Crystal record: RuOs2Pd4 (C2/m)

RuOs2Pd4 was built from Fe3Pd4 (C2/m) by replacing Fe by Os, then replacing 33.3% of the Os by Ru in an ordered pattern.

How was it computed?
The geometry is from r2SCAN (our DFT code, 500 eV cutoff) under symmetry constraints. Values from the hybrid HSE06 (our DFT code), PBEsol (our DFT code) and the machine-learned potential PET-MAD-S 1.6 follow a separate relaxation.

Computing times, on virtual CPUs of a shared AMD EPYC server
Method | k-points | One run
r2SCAN (our DFT code) | 10×10×6 | 1.9 min on 1 CPU
r2SCAN (VASP) | 10×10×6 | not given
PBEsol (our DFT code) | 10×10×6 | 77 s on 1 CPU
r2SCAN+SOC (our DFT code) | 10×10×6 | 2 min on 8 CPUs
HSE06 (our DFT code) | 8×8×5 | 75 s on 6 CPUs
PET-MAD-S 1.6 | n/a | under 1 s on 1 CPU
One run is the wall time to compute the 7-atom cell from scratch, at fixed geometry with those k-points, plus any analysis of its bands, orbitals and charges, which differs between methods.

HSE06 tends to make a metal's bands too wide and its moments too large, so a GGA is often nearer to measurement. The density of states is a broadened average over interpolated bands, and can be 20% or more from the value at the Fermi level itself.

Where are the atoms?
The crystal is monoclinic (C2/m). Its primitive cell in extended XYZ format, in Å:
7
Lattice="4.3665 -1.908 -0.0422 4.3665 1.908 -0.0422 -0.7755 0 6.0637" pbc="T T T"
Ru 0 0 0
Os 1.774 0 5.292
Os 6.184 0 0.688
Pd 0.946 0 2.597
Pd 7.012 0 3.382
Pd 3.573 0 1.654
Pd 4.384 0 4.325

What is known of its stability?
At 0 K, PBEsol finds no imaginary vibration at the zone centre. In r2SCAN it is unstable against its elements.

What does the calculation predict?
Formation energy (eV/atom): r2SCAN gives 0.188, HSE06 gives 0.197, PBEsol gives 0.159, PET-MAD-S 1.6 gives 0.204
Volume per atom (Å³): r2SCAN gives 14.42, HSE06 gives 14.27, PBEsol gives 14.15, PET-MAD-S 1.6 gives 14.36
Bulk modulus (GPa): PBEsol gives 269, PET-MAD-S 1.6 gives 219
Density of states within 0.4 eV of E_F (states/eV per atom): r2SCAN gives 1.00, HSE06 gives 0.74, PBEsol gives 1.04
Shear modulus (GPa): PBEsol gives 132, PET-MAD-S 1.6 gives 99
Debye temperature from elasticity (K): PBEsol gives 405, PET-MAD-S 1.6 gives 351

It has no band gap in r2SCAN, and the states at the Fermi level are mainly Pd d and Os d. It has none in HSE06 either.